Computed properties of SbSeO (C2)

The starting structure is a calculated one from the Alexandria database (agm003610073).

The geometry is from rVV10 (our DFT code, 420 eV cutoff) under symmetry constraints. Single-point runs followed with the hybrid HSE06+D3(BJ) (VASP) and HLE17 (VASP). Values from r2SCAN+D3(BJ) (our DFT code) follow a separate relaxation.

Computing times, on virtual CPUs of a shared AMD EPYC server
Method | k-points | One run
rVV10 (our DFT code) | 6×6×6 | 48 s on 1 CPU
r2SCAN+D3(BJ) (our DFT code) | 6×6×6 | 37 s on 1 CPU
HLE17 (VASP) | 6×6×6 | not given
HSE06+D3(BJ) (VASP) | 4×4×4 | not given
One run is the wall time to compute the 6-atom cell from scratch, at fixed geometry with those k-points, plus any analysis of its bands, orbitals and charges, which differs between methods. Semilocal runs correct the energies, forces and stresses of HSE06+D3(BJ) (VASP) for a coarse k-mesh, and a single run's time leaves them out.

Spin-orbit coupling is left out of the properties listed below, though the crystal holds Sb. HLE17 is the meta-GGA TPSS with its exchange raised by a quarter and its correlation halved, for band gaps. The HSE06+D3(BJ) k-mesh is coarse, which can put its gap about 0.05 eV off. The geometry comes from the rVV10 functional, which tends to make lattice constants too large, by up to about 3%.

data_SbSeO
_symmetry_space_group_name_H-M 'C2'
_symmetry_Int_Tables_number 5
_cell_length_a 15.429
_cell_length_b 4.003
_cell_length_c 4.244
_cell_angle_alpha 90
_cell_angle_beta 97.04
_cell_angle_gamma 90
loop_
_atom_site_label
_atom_site_fract_x
_atom_site_fract_y
_atom_site_fract_z
O1 0.2518 0.4803 0.2762
Se1 0.0704 0.4587 0.6555
Sb1 0.1667 0.8893 0.3094

At 0 K, rVV10 finds no imaginary vibration at the zone centre. The machine-learned potential MACE-MPA-0+D3(BJ) relaxes the crystal into a higher symmetry, or very nearly so.

Property | rVV10 | HSE06+D3(BJ) | r2SCAN+D3(BJ) | HLE17
Band gap (eV) | 0.53 | 1.31 | 1.07 | 1.25
Formation energy (eV/atom) | −0.780 | n/a | −0.778 | n/a
Volume per atom (Å³) | 21.68 | n/a | 21.32 | n/a
Bulk modulus (GPa) | 24 | n/a | 21 | n/a
Harmonic-mean electron mass (m_e) | 0.409 | 0.419 | 0.493 | 0.470
Harmonic-mean hole mass (m_e) | 0.66 | 0.63 | 0.66 | 0.89
Shear modulus (GPa) | 14 | n/a | 13 | n/a
Highest TO phonon at Γ (cm⁻¹) | 505 | n/a | 597 | n/a

In rVV10 the gap is indirect; the valence edge is mainly Se p and O p.